Relaxed structures: SrLa2SnO6

In SrLa2SnO6, one Sr atom in 4 was replaced by K or Ba. All runs used one cell of 40 atoms, in which the atoms and the lattice relaxed.

SrLa2SnO6 (R-3), relaxed in r2SCAN:
{"group": "R-3", "cell": {"a": 6.122, "c": 14.449}, "sites": [["La", "6c", 0, 0, 0.2721], ["O", "18f", 0.022, 0.7401, 0.5863], ["Sn", "3b", 0, 0, 0.5], ["Sr", "3a", 0, 0, 0]]}

SrLa2SnO6 (R-3), relaxed in r2SCAN+SOC:
{"group": "R-3", "cell": {"a": 6.121, "c": 14.448}, "sites": [["La", "6c", 0, 0, 0.2721], ["O", "18f", 0.022, 0.7401, 0.5863], ["Sn", "3b", 0, 0, 0.5], ["Sr", "3a", 0, 0, 0]]}

K substituting for Sr in SrLa2SnO6 (R-3), 1 in 4, relaxed in r2SCAN:
{"group": "R-3", "cell": {"a": 12.276, "c": 14.509}, "sites": [["K", "3a", 0, 0, 0], ["La", "6c", 0, 0, 0.2718], ["La", "18f", 0.0042, 0.5005, 0.7268], ["O", "18f", 0.0072, 0.8683, 0.4132], ["O", "18f", 0.0129, 0.3735, 0.4115], ["O", "18f", 0.0203, 0.822, 0.7527], ["O", "18f", 0.038, 0.2024, 0.9213], ["Sn", "3b", 0, 0, 0.5], ["Sn", "9d", 0, 0.5, 0.5], ["Sr", "9e", 0, 0.5, 0]]}

K substituting for Sr in SrLa2SnO6 (R-3), 1 in 4, relaxed in PBEsol:
{"group": "R-3", "cell": {"a": 12.232, "c": 14.501}, "sites": [["K", "3a", 0, 0, 0], ["La", "6c", 0, 0, 0.2745], ["La", "18f", 0.0033, 0.5004, 0.724], ["O", "18f", 0.0072, 0.8682, 0.4121], ["O", "18f", 0.0113, 0.372, 0.4105], ["O", "18f", 0.0218, 0.8232, 0.7499], ["O", "18f", 0.0369, 0.202, 0.9216], ["Sn", "3b", 0, 0, 0.5], ["Sn", "9d", 0, 0.5, 0.5], ["Sr", "9e", 0, 0.5, 0]]}

K substituting for Sr in SrLa2SnO6 (R-3), 1 in 4, relaxed in r2SCAN+SOC:
{"group": "R-3", "cell": {"a": 12.275, "c": 14.508}, "sites": [["K", "3a", 0, 0, 0], ["La", "6c", 0, 0, 0.2719], ["La", "18f", 0.0042, 0.5005, 0.7268], ["O", "18f", 0.0071, 0.8683, 0.4132], ["O", "18f", 0.013, 0.3734, 0.4115], ["O", "18f", 0.0202, 0.822, 0.7528], ["O", "18f", 0.0381, 0.2026, 0.9214], ["Sn", "3b", 0, 0, 0.5], ["Sn", "9d", 0, 0.5, 0.5], ["Sr", "9e", 0, 0.5, 0]]}

Ba substituting for Sr in SrLa2SnO6 (R-3), 1 in 4, relaxed in r2SCAN:
{"group": "R-3", "cell": {"a": 12.331, "c": 14.533}, "sites": [["Ba", "3a", 0, 0, 0], ["La", "6c", 0, 0, 0.2737], ["La", "18f", 0.004, 0.5029, 0.2741], ["O", "18f", 0.0095, 0.3714, 0.4114], ["O", "18f", 0.0129, 0.8718, 0.4141], ["O", "18f", 0.025, 0.8247, 0.7485], ["O", "18f", 0.0341, 0.2001, 0.9189], ["Sn", "3b", 0, 0, 0.5], ["Sn", "9d", 0, 0.5, 0.5], ["Sr", "9e", 0, 0.5, 0]]}

Ba substituting for Sr in SrLa2SnO6 (R-3), 1 in 4, relaxed in PBEsol:
{"group": "R-3", "cell": {"a": 12.285, "c": 14.496}, "sites": [["Ba", "3a", 0, 0, 0], ["La", "6c", 0, 0, 0.2759], ["La", "18f", 0.0039, 0.5029, 0.2763], ["O", "18f", 0.009, 0.3706, 0.4106], ["O", "18f", 0.0121, 0.8711, 0.4129], ["O", "18f", 0.0254, 0.8254, 0.7469], ["O", "18f", 0.0337, 0.1998, 0.92], ["Sn", "3b", 0, 0, 0.5], ["Sn", "9d", 0, 0.5, 0.5], ["Sr", "9e", 0, 0.5, 0]]}

Ba substituting for Sr in SrLa2SnO6 (R-3), 1 in 4, relaxed in r2SCAN+SOC:
{"group": "R-3", "cell": {"a": 12.33, "c": 14.53}, "sites": [["Ba", "3a", 0, 0, 0], ["La", "6c", 0, 0, 0.2737], ["La", "18f", 0.004, 0.5029, 0.2741], ["O", "18f", 0.0095, 0.3714, 0.4114], ["O", "18f", 0.0128, 0.8718, 0.414], ["O", "18f", 0.0251, 0.8247, 0.7485], ["O", "18f", 0.0341, 0.2001, 0.9189], ["Sn", "3b", 0, 0, 0.5], ["Sn", "9d", 0, 0.5, 0.5], ["Sr", "9e", 0, 0.5, 0]]}
